Relaxed structures: Ge4Si5C3

Hydrostatic pressure was applied to Ge4Si5C3. The atoms and the lattice relaxed at each pressure.

Ge4Si5C3 (P3m1), unstable to distortion according to a learned potential, relaxed in PBE+D3(BJ) (VASP):
{"group": "P3m1", "cell": {"a": 3.643, "c": 17.652}, "sites": [["C", "1a", 0, 0, 0.4538], ["C", "1c", "2/3", "1/3", 0.4295], ["C", "1c", "2/3", "1/3", 0.9093], ["Ge", "1a", 0, 0, 0.9437], ["Ge", "1b", "1/3", "2/3", 0.133], ["Ge", "1b", "1/3", "2/3", 0.2702], ["Ge", "1c", "2/3", "1/3", 0.7962], ["Si", "1a", 0, 0, 0.0797], ["Si", "1a", 0, 0, 0.5594], ["Si", "1b", "1/3", "2/3", 0.6098], ["Si", "1b", "1/3", "2/3", 0.7409], ["Si", "1c", "2/3", "1/3", 0.3244]]}

Ge4Si5C3 (P3m1), at 2 GPa, relaxed in r2SCAN+D3(BJ) (VASP):
{"group": "P3m1", "cell": {"a": 3.612, "c": 17.496}, "sites": [["C", "1a", 0, 0, 0.4536], ["C", "1c", "2/3", "1/3", 0.4286], ["C", "1c", "2/3", "1/3", 0.91], ["Ge", "1a", 0, 0, 0.9441], ["Ge", "1b", "1/3", "2/3", 0.1328], ["Ge", "1b", "1/3", "2/3", 0.2694], ["Ge", "1c", "2/3", "1/3", 0.7966], ["Si", "1a", 0, 0, 0.0799], ["Si", "1a", 0, 0, 0.5596], ["Si", "1b", "1/3", "2/3", 0.6104], ["Si", "1b", "1/3", "2/3", 0.7419], ["Si", "1c", "2/3", "1/3", 0.3231]]}

Ge4Si5C3 (P3m1), at 2 GPa, relaxed in PBE+D3(BJ) (VASP):
{"group": "P3m1", "cell": {"a": 3.611, "c": 17.575}, "sites": [["C", "1a", 0, 0, 0.4533], ["C", "1c", "2/3", "1/3", 0.4298], ["C", "1c", "2/3", "1/3", 0.9097], ["Ge", "1a", 0, 0, 0.9437], ["Ge", "1b", "1/3", "2/3", 0.1333], ["Ge", "1b", "1/3", "2/3", 0.2698], ["Ge", "1c", "2/3", "1/3", 0.7966], ["Si", "1a", 0, 0, 0.0793], ["Si", "1a", 0, 0, 0.559], ["Si", "1b", "1/3", "2/3", 0.61], ["Si", "1b", "1/3", "2/3", 0.7407], ["Si", "1c", "2/3", "1/3", 0.3247]]}

Ge4Si5C3 (P3m1), at 4 GPa, relaxed in r2SCAN+D3(BJ) (VASP):
{"group": "P3m1", "cell": {"a": 3.587, "c": 17.428}, "sites": [["C", "1a", 0, 0, 0.4533], ["C", "1c", "2/3", "1/3", 0.4288], ["C", "1c", "2/3", "1/3", 0.9104], ["Ge", "1a", 0, 0, 0.9441], ["Ge", "1b", "1/3", "2/3", 0.1329], ["Ge", "1b", "1/3", "2/3", 0.2691], ["Ge", "1c", "2/3", "1/3", 0.7969], ["Si", "1a", 0, 0, 0.0795], ["Si", "1a", 0, 0, 0.5594], ["Si", "1b", "1/3", "2/3", 0.6105], ["Si", "1b", "1/3", "2/3", 0.7418], ["Si", "1c", "2/3", "1/3", 0.3233]]}

Ge4Si5C3 (P3m1), at 4 GPa, relaxed in PBE+D3(BJ) (VASP):
{"group": "P3m1", "cell": {"a": 3.582, "c": 17.508}, "sites": [["C", "1a", 0, 0, 0.4529], ["C", "1c", "2/3", "1/3", 0.4301], ["C", "1c", "2/3", "1/3", 0.9101], ["Ge", "1a", 0, 0, 0.9437], ["Ge", "1b", "1/3", "2/3", 0.1335], ["Ge", "1b", "1/3", "2/3", 0.2696], ["Ge", "1c", "2/3", "1/3", 0.797], ["Si", "1a", 0, 0, 0.0789], ["Si", "1a", 0, 0, 0.5587], ["Si", "1b", "1/3", "2/3", 0.6101], ["Si", "1b", "1/3", "2/3", 0.7406], ["Si", "1c", "2/3", "1/3", 0.325]]}

Ge4Si5C3 (P3m1), at 6 GPa, relaxed in r2SCAN+D3(BJ) (VASP):
{"group": "P3m1", "cell": {"a": 3.563, "c": 17.367}, "sites": [["C", "1a", 0, 0, 0.453], ["C", "1c", "2/3", "1/3", 0.429], ["C", "1c", "2/3", "1/3", 0.9106], ["Ge", "1a", 0, 0, 0.9441], ["Ge", "1b", "1/3", "2/3", 0.1331], ["Ge", "1b", "1/3", "2/3", 0.2688], ["Ge", "1c", "2/3", "1/3", 0.7972], ["Si", "1a", 0, 0, 0.0793], ["Si", "1a", 0, 0, 0.5591], ["Si", "1b", "1/3", "2/3", 0.6107], ["Si", "1b", "1/3", "2/3", 0.7416], ["Si", "1c", "2/3", "1/3", 0.3235]]}

Ge4Si5C3 (P3m1), at 6 GPa, relaxed in PBE+D3(BJ) (VASP):
{"group": "P3m1", "cell": {"a": 3.556, "c": 17.449}, "sites": [["C", "1a", 0, 0, 0.4526], ["C", "1c", "2/3", "1/3", 0.4303], ["C", "1c", "2/3", "1/3", 0.9103], ["Ge", "1a", 0, 0, 0.9437], ["Ge", "1b", "1/3", "2/3", 0.1336], ["Ge", "1b", "1/3", "2/3", 0.2693], ["Ge", "1c", "2/3", "1/3", 0.7973], ["Si", "1a", 0, 0, 0.0786], ["Si", "1a", 0, 0, 0.5583], ["Si", "1b", "1/3", "2/3", 0.6103], ["Si", "1b", "1/3", "2/3", 0.7404], ["Si", "1c", "2/3", "1/3", 0.3252]]}
